Relaxed structures: Ba3V2O8

In Ba3V2O8, one V atom in 8 was replaced by Ge, Ru or Ir. All runs used one cell of 52 atoms, in which the atoms and the lattice relaxed.

Ge substituting for V in Ba3V2O8 (R-3m), 1 in 8, spin-polarized, relaxed in r2SCAN:
{"group": "R3m", "cell": {"a": 11.605, "c": 21.324}, "sites": [["Ba", "3a", 0, 0, 0.2954], ["Ba", "3a", 0, 0, 0.4998], ["Ba", "3a", 0, 0, 0.7047], ["Ba", "9b", 0.0001, 0.5, 0.7045], ["Ba", "9b", 0.1669, 0.3337, 0.6279], ["Ba", "9b", 0.1676, 0.3351, 0.8337], ["Ge", "3a", 0, 0, 0.9106], ["O", "3a", 0, 0, 0.1724], ["O", "3a", 0, 0, 0.8277], ["O", "9b", 0.0022, 0.5011, 0.8274], ["O", "9b", 0.0829, 0.1657, 0.9356], ["O", "9b", 0.0864, 0.1728, 0.399], ["O", "9b", 0.1607, 0.0803, 0.0657], ["O", "9b", 0.167, 0.3341, 0.5055], ["O", "9b", 0.1727, 0.0863, 0.6004], ["O", "18c", 0.006, 0.2522, 0.2676], ["O", "18c", 0.0865, 0.4142, 0.3989], ["V", "3a", 0, 0, 0.0927], ["V", "9b", 0.0005, 0.5003, 0.907], ["V", "9b", 0.1669, 0.3338, 0.4259]]}

Ge substituting for V in Ba3V2O8 (R-3m), 1 in 8, spin-polarized, relaxed in PBEsol:
{"group": "R3m", "cell": {"a": 11.5, "c": 21.139}, "sites": [["Ba", "3a", 0, 0, 0.2956], ["Ba", "3a", 0, 0, 0.4999], ["Ba", "3a", 0, 0, 0.7047], ["Ba", "9b", 0.0002, 0.5001, 0.7043], ["Ba", "9b", 0.167, 0.334, 0.6281], ["Ba", "9b", 0.1672, 0.3344, 0.8337], ["Ge", "3a", 0, 0, 0.9101], ["O", "3a", 0, 0, 0.1731], ["O", "3a", 0, 0, 0.8263], ["O", "9b", 0.0028, 0.5014, 0.8267], ["O", "9b", 0.0839, 0.1678, 0.9361], ["O", "9b", 0.0856, 0.1712, 0.3988], ["O", "9b", 0.1621, 0.0811, 0.0656], ["O", "9b", 0.1671, 0.3342, 0.5062], ["O", "9b", 0.1714, 0.0857, 0.6005], ["O", "18c", 0.0046, 0.2513, 0.2679], ["O", "18c", 0.0857, 0.4147, 0.3986], ["V", "3a", 0, 0, 0.0929], ["V", "9b", 0.0007, 0.5003, 0.907], ["V", "9b", 0.1669, 0.3338, 0.4258]]}

Ru substituting for V in Ba3V2O8 (R-3m), 1 in 8, spin-polarized, relaxed in r2SCAN:
{"group": "R3m", "cell": {"a": 11.594, "c": 21.404}, "sites": [["Ba", "3a", 0, 0, 0.2954], ["Ba", "3a", 0, 0, 0.5002], ["Ba", "3a", 0, 0, 0.7017], ["Ba", "9b", 0.1673, 0.3347, 0.0391], ["Ba", "9b", 0.1675, 0.335, 0.6284], ["Ba", "9b", 0.1686, 0.3372, 0.833], ["O", "3a", 0, 0, 0.1724], ["O", "3a", 0, 0, 0.8205], ["O", "9b", 0.0032, 0.5016, 0.8279], ["O", "9b", 0.0843, 0.1686, 0.9367], ["O", "9b", 0.0866, 0.1733, 0.4007], ["O", "9b", 0.1608, 0.0804, 0.0659], ["O", "9b", 0.1699, 0.3399, 0.5059], ["O", "9b", 0.1729, 0.0865, 0.6002], ["O", "18c", 0.0057, 0.2515, 0.2679], ["O", "18c", 0.086, 0.4138, 0.3986], ["Ru", "3a", 0, 0, 0.9037], ["V", "3a", 0, 0, 0.0929], ["V", "9b", 0.0012, 0.5006, 0.9073], ["V", "9b", 0.1677, 0.3354, 0.4265]]}

Ru substituting for V in Ba3V2O8 (R-3m), 1 in 8, spin-polarized, relaxed in PBEsol:
{"group": "R3m", "cell": {"a": 11.481, "c": 21.227}, "sites": [["Ba", "3a", 0, 0, 0.2957], ["Ba", "3a", 0, 0, 0.5002], ["Ba", "3a", 0, 0, 0.7008], ["Ba", "9b", 0.1673, 0.3346, 0.039], ["Ba", "9b", 0.1681, 0.3361, 0.6285], ["Ba", "9b", 0.1688, 0.3375, 0.833], ["O", "3a", 0, 0, 0.1733], ["O", "3a", 0, 0, 0.8193], ["O", "9b", 0.0039, 0.5019, 0.8272], ["O", "9b", 0.0845, 0.169, 0.9374], ["O", "9b", 0.086, 0.1719, 0.4006], ["O", "9b", 0.1623, 0.0811, 0.0659], ["O", "9b", 0.1706, 0.3412, 0.5066], ["O", "9b", 0.1715, 0.0858, 0.6002], ["O", "18c", 0.004, 0.2506, 0.2682], ["O", "18c", 0.0852, 0.4146, 0.3983], ["Ru", "3a", 0, 0, 0.9028], ["V", "3a", 0, 0, 0.0932], ["V", "9b", 0.0014, 0.5007, 0.9072], ["V", "9b", 0.1679, 0.3357, 0.4264]]}

Ir substituting for V in Ba3V2O8 (R-3m), 1 in 8, relaxed in r2SCAN:
52
Lattice="0 6.7227 7.1795 -5.8254 3.2753 -7.0987 -5.8254 -3.2753 7.0987" pbc="T T T"
O -7.338 2.476 -4.993
O -4.314 2.476 -4.993
O -5.826 5.146 -4.912
Ba -5.826 3.441 -2.766
V -8.69 1.676 -1.614
V -2.962 1.676 -1.614
V -5.826 6.73 -1.545
Ba -5.826 0.237 0.011
O -5.826 3.425 -0.045
Ba -8.578 5.076 0.044
Ba -3.074 5.076 0.044
O -8.632 1.633 0.085
O -3.021 1.633 0.085
O -5.826 6.652 0.157
V -5.826 3.413 1.661
O -7.315 -0.865 2.071
O -4.337 -0.865 2.071
O -5.826 1.794 2.204
O -10.073 4.142 2.181
O -1.579 4.142 2.181
O -7.21 4.226 2.256
O -4.442 4.226 2.256
O -8.694 6.765 2.27
O -2.958 6.765 2.27
Ba -8.839 1.738 2.702
Ba -2.814 1.738 2.702
Ba -5.826 6.793 2.771
Ba -5.826 0.028 4.263
Ba -8.672 5.033 4.465
Ba -2.98 5.033 4.465
O -8.825 0.023 4.938
O -2.827 0.023 4.938
O -7.212 2.502 4.998
O -4.44 2.502 4.998
O -10.254 2.648 4.977
O -1.398 2.648 4.977
O -7.304 7.571 4.973
O -4.349 7.571 4.973
O -5.826 4.81 5.545
V -5.826 3.121 5.766
O -5.826 -0.318 6.788
O -8.77 4.921 7.041
O -2.882 4.921 7.041
Ba -5.826 -3.094 7.102
O -5.826 2.505 7.428
Ir -5.826 0.381 8.467
V -8.751 5.072 8.73
V -2.902 5.072 8.73
Ba -5.826 3.454 9.912
O -5.826 1.794 12.087
O -7.378 4.334 12.09
O -4.274 4.334 12.09

Ir substituting for V in Ba3V2O8 (R-3m), 1 in 8, relaxed in PBEsol:
52
Lattice="0 6.6627 7.1183 -5.7739 3.2417 -7.0341 -5.7739 -3.2417 7.0341" pbc="T T T"
O -7.26 2.461 -4.948
O -4.29 2.461 -4.948
O -5.775 5.101 -4.859
Ba -5.775 3.419 -2.751
V -8.61 1.661 -1.602
V -2.939 1.661 -1.602
V -5.775 6.671 -1.53
O -5.775 3.391 -0.058
Ba -5.775 0.256 0.011
Ba -8.489 5.047 0.049
Ba -3.061 5.047 0.049
O -8.549 1.601 0.097
O -3 1.601 0.097
O -5.775 6.569 0.172
V -5.775 3.386 1.648
O -7.237 -0.852 2.046
O -4.312 -0.852 2.046
O -5.775 1.769 2.193
O -9.97 4.112 2.171
O -1.58 4.112 2.171
O -7.158 4.2 2.243
O -4.392 4.2 2.243
O -8.613 6.692 2.271
O -2.936 6.692 2.271
Ba -8.768 1.725 2.677
Ba -2.781 1.725 2.677
Ba -5.775 6.738 2.747
Ba -5.775 0.027 4.215
Ba -8.593 4.984 4.427
Ba -2.956 4.984 4.427
O -8.758 0.043 4.893
O -2.791 0.043 4.893
O -7.158 2.474 4.947
O -4.392 2.474 4.947
O -10.152 2.626 4.921
O -1.397 2.626 4.921
O -7.228 7.492 4.921
O -4.321 7.492 4.921
O -5.775 4.769 5.536
V -5.775 3.079 5.729
O -5.775 -0.311 6.712
Ba -5.775 -3.041 7.039
O -8.702 4.842 6.967
O -2.847 4.842 6.967
O -5.775 2.427 7.387
Ir -5.775 0.405 8.383
V -8.676 5.025 8.653
V -2.873 5.025 8.653
Ba -5.775 3.429 9.827
O -5.775 1.804 11.981
O -7.3 4.3 11.975
O -4.249 4.3 11.975
